Relaxed structures: Fe2SeTe

A uniaxial stress strained Fe2SeTe along [110]. Positive strain is tensile. Indices refer to the conventional cell of the ordered crystal (P4/nmm). The atoms and the rest of the lattice relaxed, so that the only stress is the imposed one.

Fe2SeTe (P4/nmm), +1% uniaxial strain along [110], spin-polarized, relaxed in PBE+D3(BJ) (VASP):
{"group": "Cmme", "cell": {"a": 5.016, "b": 5.072, "c": 11.904}, "sites": [["Fe", "8l", 0.25, 0, 0.2349], ["Se", "4g", 0, 0.25, 0.8984], ["Te", "4g", 0, 0.25, 0.3892]]}

Fe2SeTe (P4/nmm), +2% uniaxial strain along [110], spin-polarized, relaxed in PBE+D3(BJ) (VASP):
{"group": "Cmme", "cell": {"a": 5.009, "b": 5.122, "c": 11.853}, "sites": [["Fe", "8l", 0.25, 0, 0.235], ["Se", "4g", 0, 0.25, 0.8984], ["Te", "4g", 0, 0.25, 0.3894]]}

Fe2SeTe (P4/nmm), +3% uniaxial strain along [110], spin-polarized, relaxed in PBE+D3(BJ) (VASP):
{"group": "Cmme", "cell": {"a": 5.004, "b": 5.172, "c": 11.808}, "sites": [["Fe", "8l", 0.25, 0, 0.2352], ["Se", "4g", 0, 0.25, 0.8982], ["Te", "4g", 0, 0.25, 0.3896]]}

Fe2SeTe (P4/nmm), +3% uniaxial strain along [110], other dimensions held, spin-polarized, relaxed in PBE+D3(BJ) (VASP):
{"group": "Cmme", "cell": {"a": 5.021, "b": 5.172, "c": 11.953}, "sites": [["Fe", "8l", 0.25, 0, 0.2355], ["Se", "4g", 0, 0.25, 0.8963], ["Te", "4g", 0, 0.25, 0.3882]]}
